Relaxed structures: Sr2MgIr3Sb4

One point defect at a time was put into Sr2MgIr3Sb4: Sr vacancy; Sb vacancy (site 1 of 3); Sb-on-Ir antisite (4-fold site). The perfect cell has 30 atoms. Its lattice was held, and the atoms relaxed.

Sr2MgIr3Sb4 (P-4m2), relaxed in r2SCAN:
{"group": "P-4m2", "cell": {"a": 4.597, "c": 10.939}, "sites": [["Ir", "1b", 0.5, 0.5, 0], ["Ir", "2g", 0, 0.5, 0.3844], ["Mg", "1a", 0, 0, 0], ["Sb", "1c", 0.5, 0.5, 0.5], ["Sb", "1d", 0, 0, 0.5], ["Sb", "2g", 0, 0.5, 0.1424], ["Sr", "2g", 0, 0.5, 0.7446]]}

Sr2MgIr3Sb4 (P-4m2), relaxed in PBEsol:
{"group": "P-4m2", "cell": {"a": 4.562, "c": 10.894}, "sites": [["Ir", "1b", 0.5, 0.5, 0], ["Ir", "2g", 0, 0.5, 0.3832], ["Mg", "1a", 0, 0, 0], ["Sb", "1c", 0.5, 0.5, 0.5], ["Sb", "1d", 0, 0, 0.5], ["Sb", "2g", 0, 0.5, 0.1427], ["Sr", "2g", 0, 0.5, 0.7447]]}

A neutral Sr vacancy in Sr2MgIr3Sb4 (P-4m2), 30-atom cell, relaxed in r2SCAN:
29
Lattice="4.5971 4.5971 0 -9.1942 4.5971 0 0 0 10.9391" pbc="T T T"
Ir -2.299 6.896 0.025
Mg 0.032 0.18 0.094
Mg -0.032 4.417 0.094
Sb 2.299 4.597 1.535
Sb -6.871 4.617 1.583
Sb -2.323 4.577 1.583
Sr -4.594 6.904 2.779
Sr -0.003 6.887 2.779
Ir -6.849 4.556 4.222
Ir -2.346 4.638 4.222
Ir 2.299 4.597 4.158
Sb 0.002 0.018 5.395
Sb -2.284 2.297 5.404
Sb 2.284 2.3 5.404
Sb -0.002 4.579 5.395
Sb -4.597 4.597 5.535
Sb -2.299 6.896 5.533
Ir 0 2.299 6.692
Ir -4.629 6.932 6.757
Ir 0.032 6.859 6.757
Sr -6.898 4.614 8.147
Sr -2.297 4.58 8.147
Sr 2.299 4.597 8.136
Sb 0 2.299 9.309
Sb -0.007 6.823 9.427
Sb -4.59 6.968 9.427
Ir -2.319 2.304 10.91
Mg -4.597 4.597 10.93
Ir -6.875 6.89 10.91

A neutral Sr vacancy in Sr2MgIr3Sb4 (P-4m2), 30-atom cell, relaxed in PBEsol:
29
Lattice="4.5624 4.5624 0 -9.1249 4.5624 0 0 0 10.8936" pbc="T T T"
Ir -2.281 6.844 0.03
Mg 0.032 0.159 0.082
Mg -0.032 4.403 0.082
Sb 2.281 4.562 1.532
Sb -2.304 4.535 1.58
Sb -6.821 4.59 1.58
Sr -4.554 6.849 2.768
Sr -0.009 6.839 2.768
Ir 2.281 4.562 4.129
Ir -6.794 4.518 4.195
Ir -2.331 4.607 4.195
Sb 0.003 0.015 5.373
Sb -2.269 2.28 5.38
Sb 2.269 2.282 5.38
Sb -0.003 4.547 5.373
Sb -4.562 4.562 5.519
Sb -2.281 6.844 5.518
Ir 0 2.281 6.676
Ir 0.034 6.805 6.744
Ir -4.596 6.882 6.744
Sr -2.28 4.542 8.114
Sr -6.844 4.583 8.114
Sr 2.281 4.562 8.101
Sb 0 2.281 9.273
Sb -0.011 6.772 9.382
Sb -4.551 6.915 9.382
Ir -2.299 2.283 10.862
Mg -4.562 4.562 10.881
Ir -6.826 6.842 10.862

A neutral Sb vacancy (site 1 of 3) in Sr2MgIr3Sb4 (P-4m2), 30-atom cell, relaxed in r2SCAN:
{"group": "C222", "cell": {"a": 6.501, "b": 19.504, "c": 10.939}, "sites": [["Ir", "2b", 0, 0.5, 0], ["Ir", "4g", 0, 0.1622, 0], ["Ir", "4k", 0.25, 0.25, 0.3862], ["Ir", "8l", 0.242, 0.0837, 0.6184], ["Mg", "2a", 0, 0, 0], ["Mg", "4g", 0, 0.333, 0], ["Sb", "2d", 0, 0, 0.5], ["Sb", "4h", 0, 0.1679, 0.5], ["Sb", "4h", 0, 0.3397, 0.5], ["Sb", "4k", 0.25, 0.25, 0.1438], ["Sb", "8l", 0.2478, 0.4168, 0.8567], ["Sr", "4k", 0.25, 0.25, 0.7421], ["Sr", "8l", 0.2492, 0.4175, 0.2605]]}

A neutral Sb vacancy (site 1 of 3) in Sr2MgIr3Sb4 (P-4m2), 30-atom cell, relaxed in PBEsol:
{"group": "C222", "cell": {"a": 6.452, "b": 19.357, "c": 10.894}, "sites": [["Ir", "2b", 0, 0.5, 0], ["Ir", "4g", 0, 0.1649, 0], ["Ir", "4k", 0.25, 0.25, 0.3861], ["Ir", "8l", 0.2446, 0.0828, 0.6193], ["Mg", "2a", 0, 0, 0], ["Mg", "4g", 0, 0.3316, 0], ["Sb", "2d", 0, 0, 0.5], ["Sb", "4h", 0, 0.1669, 0.5], ["Sb", "4h", 0, 0.3396, 0.5], ["Sb", "4k", 0.25, 0.25, 0.1457], ["Sb", "8l", 0.2482, 0.4162, 0.857], ["Sr", "4k", 0.25, 0.25, 0.7409], ["Sr", "8l", 0.2489, 0.4179, 0.26]]}

A neutral Sb-on-Ir antisite (4-fold site) in Sr2MgIr3Sb4 (P-4m2), 30-atom cell, relaxed in r2SCAN:
{"group": "C222", "cell": {"a": 6.501, "b": 19.504, "c": 10.939}, "sites": [["Ir", "4g", 0, 0.1759, 0], ["Ir", "4k", 0.25, 0.25, 0.3876], ["Ir", "8l", 0.249, 0.0832, 0.6151], ["Mg", "2a", 0, 0, 0], ["Mg", "4g", 0, 0.3264, 0], ["Sb", "2b", 0, 0.5, 0], ["Sb", "2c", 0, 0.5, 0.5], ["Sb", "2d", 0, 0, 0.5], ["Sb", "4h", 0, 0.1663, 0.5], ["Sb", "4h", 0, 0.3335, 0.5], ["Sb", "4k", 0.25, 0.25, 0.1506], ["Sb", "8l", 0.2153, 0.0951, 0.8499], ["Sr", "4k", 0.25, 0.25, 0.7341], ["Sr", "8l", 0.2384, 0.4171, 0.2631]]}

A neutral Sb-on-Ir antisite (4-fold site) in Sr2MgIr3Sb4 (P-4m2), 30-atom cell, relaxed in PBEsol:
{"group": "C222", "cell": {"a": 6.452, "b": 19.357, "c": 10.894}, "sites": [["Ir", "4g", 0, 0.1761, 0], ["Ir", "4k", 0.25, 0.25, 0.3864], ["Ir", "8l", 0.2494, 0.0831, 0.6162], ["Mg", "2a", 0, 0, 0], ["Mg", "4g", 0, 0.3272, 0], ["Sb", "2b", 0, 0.5, 0], ["Sb", "2c", 0, 0.5, 0.5], ["Sb", "2d", 0, 0, 0.5], ["Sb", "4h", 0, 0.1663, 0.5], ["Sb", "4h", 0, 0.3335, 0.5], ["Sb", "4k", 0.25, 0.25, 0.1506], ["Sb", "8l", 0.215, 0.0952, 0.8499], ["Sr", "4k", 0.25, 0.25, 0.7343], ["Sr", "8l", 0.2382, 0.4171, 0.2631]]}
